Relaxed structures: GeSi2

One point defect at a time was put into GeSi2: Si vacancy (site 1 of 8); Ge interstitial. The perfect cell has 24 atoms. Its lattice was held, and the atoms relaxed.

GeSi2 (Pm), relaxed in r2SCAN (VASP):
{"group": "Pm", "cell": {"a": 6.747, "b": 3.899, "c": 9.542, "beta": 90.01}, "sites": [["Ge", "1a", 0.6624, 0, 0.8348], ["Ge", "1a", 0.9991, 0, 0.7445], ["Ge", "1b", 0.1675, 0.5, 0.0886], ["Ge", "1b", 0.1709, 0.5, 0.8321], ["Si", "1a", 0.3348, 0, 0.4184], ["Si", "1a", 0.3379, 0, 0.1717], ["Si", "1a", 0.666, 0, 0.0869], ["Si", "1a", 0.9993, 0, 0.4934], ["Si", "1b", 0.5005, 0.5, 0.4998], ["Si", "1b", 0.5011, 0.5, 0.7467], ["Si", "1b", 0.8288, 0.5, 0.168], ["Si", "1b", 0.8318, 0.5, 0.415]]}

GeSi2 (Pm), relaxed in PBEsol (GPAW):
{"group": "Pm", "cell": {"a": 6.755, "b": 3.904, "c": 9.552, "beta": 90.02}, "sites": [["Ge", "1a", 0.6622, 0, 0.8348], ["Ge", "1a", 0.9989, 0, 0.7443], ["Ge", "1b", 0.1675, 0.5, 0.0889], ["Ge", "1b", 0.1708, 0.5, 0.8321], ["Si", "1a", 0.335, 0, 0.4187], ["Si", "1a", 0.3383, 0, 0.1722], ["Si", "1a", 0.666, 0, 0.0872], ["Si", "1a", 0.9994, 0, 0.4929], ["Si", "1b", 0.5006, 0.5, 0.4997], ["Si", "1b", 0.5011, 0.5, 0.7463], ["Si", "1b", 0.8284, 0.5, 0.1681], ["Si", "1b", 0.8318, 0.5, 0.4149]]}

A neutral Si vacancy (site 1 of 8) in GeSi2 (Pm), 24-atom cell, relaxed in r2SCAN (VASP):
23
Lattice="-6.7472 3.8986 -0.0006 6.7472 3.8986 0.0006 -0.0009 3.8986 -9.5419" pbc="T T T"
Ge 1.165 5.868 -7.96
Ge 4.43 7.797 -7.99
Ge 1.165 9.726 -7.96
Ge -2.282 7.797 -7.93
Ge -0.009 3.899 -7.129
Si 3.371 5.842 -7.063
Si -3.376 5.854 -7.064
Ge -0.002 7.797 -7.089
Si -0.103 3.899 -4.718
Si -3.336 5.789 -4.707
Si 3.411 5.907 -4.706
Si 0.003 7.797 -4.694
Si 5.621 5.837 -3.912
Si -1.126 5.859 -3.913
Si 2.248 7.797 -3.926
Si 2.291 3.899 -1.975
Si -1.143 1.946 -1.564
Si -4.476 3.899 -1.588
Si -1.143 5.851 -1.564
Ge 1.17 2.013 -0.902
Si 4.426 3.899 -0.906
Ge 1.17 5.784 -0.902
Si -2.253 3.899 -0.804

A neutral Si vacancy (site 1 of 8) in GeSi2 (Pm), 24-atom cell, relaxed in PBEsol (GPAW):
23
Lattice="-6.7546 3.9041 -0.0011 6.7546 3.9041 0.0011 -0.0015 3.9041 -9.5522" pbc="T T T"
Ge 1.172 5.887 -7.99
Ge 4.4 7.808 -7.964
Ge 1.172 9.729 -7.99
Ge -2.288 7.808 -7.933
Ge -0.014 3.904 -7.164
Ge -0.005 7.808 -7.087
Si 3.359 5.83 -7.022
Si -3.396 5.882 -7.023
Si -0.072 3.904 -4.725
Si 0.007 7.808 -4.679
Si 3.359 5.824 -4.64
Si -3.396 5.888 -4.641
Si 5.617 5.848 -3.919
Si -1.138 5.864 -3.92
Si 2.265 7.808 -3.933
Si 2.345 3.904 -2.132
Si -1.133 1.951 -1.562
Si -4.474 3.904 -1.594
Si -1.133 5.858 -1.562
Ge 1.202 2.045 -0.941
Si 4.429 3.904 -0.908
Ge 1.202 5.763 -0.941
Si -2.25 3.904 -0.806

A neutral Ge interstitial in GeSi2 (Pm), 24-atom cell, relaxed in r2SCAN (VASP):
25
Lattice="-6.7472 3.8986 -0.0006 6.7472 3.8986 0.0006 -0.0009 3.8986 -9.5419" pbc="T T T"
Ge 1.136 9.736 -8.201
Ge 1.153 5.88 -8.011
Ge -2.303 7.807 -8.041
Ge 4.386 7.817 -7.98
Ge -0.039 3.906 -7.381
Si 3.364 5.842 -7.17
Si -3.43 5.881 -7.215
Ge -0.025 7.826 -7.208
Ge 0.642 2.712 -5.409
Si -3.382 5.839 -4.871
Si 3.334 5.892 -4.832
Si 0.002 7.822 -4.798
Si 2.245 7.829 -4.051
Si 2.362 3.907 -4.009
Si -1.195 5.942 -4.003
Si 5.514 5.767 -3.925
Si -0.072 4.014 -3.437
Si -4.466 3.923 -1.714
Si 2.26 3.904 -1.695
Si -1.236 5.964 -1.656
Si -1.179 1.99 -1.586
Ge 1.092 5.865 -1.06
Ge 1.126 1.958 -0.911
Si -2.263 3.97 -0.898
Si 4.443 3.957 -0.802

A neutral Ge interstitial in GeSi2 (Pm), 24-atom cell, relaxed in PBEsol (GPAW):
25
Lattice="-6.7546 3.9041 -0.0011 6.7546 3.9041 0.0011 -0.0015 3.9041 -9.5522" pbc="T T T"
Ge 1.099 9.799 -8.22
Ge -2.305 7.818 -8.059
Ge 1.149 5.909 -8.017
Ge 4.373 7.843 -7.977
Ge -0.064 3.956 -7.327
Si 3.367 5.849 -7.182
Si -3.467 5.907 -7.228
Ge -0.026 7.866 -7.211
Ge 0.677 2.661 -5.409
Si -3.373 5.843 -4.883
Si 3.339 5.906 -4.843
Si -0.006 7.802 -4.796
Si 2.245 7.845 -4.066
Si 2.382 3.917 -4.018
Si -1.174 5.893 -4.035
Si 5.517 5.759 -3.94
Si -0.04 3.978 -3.357
Si -4.462 3.924 -1.727
Si 2.273 3.906 -1.695
Si -1.254 5.984 -1.684
Si -1.178 1.996 -1.595
Ge 1.078 5.873 -1.086
Ge 1.131 1.954 -0.914
Si -2.257 3.982 -0.915
Si 4.453 3.973 -0.798
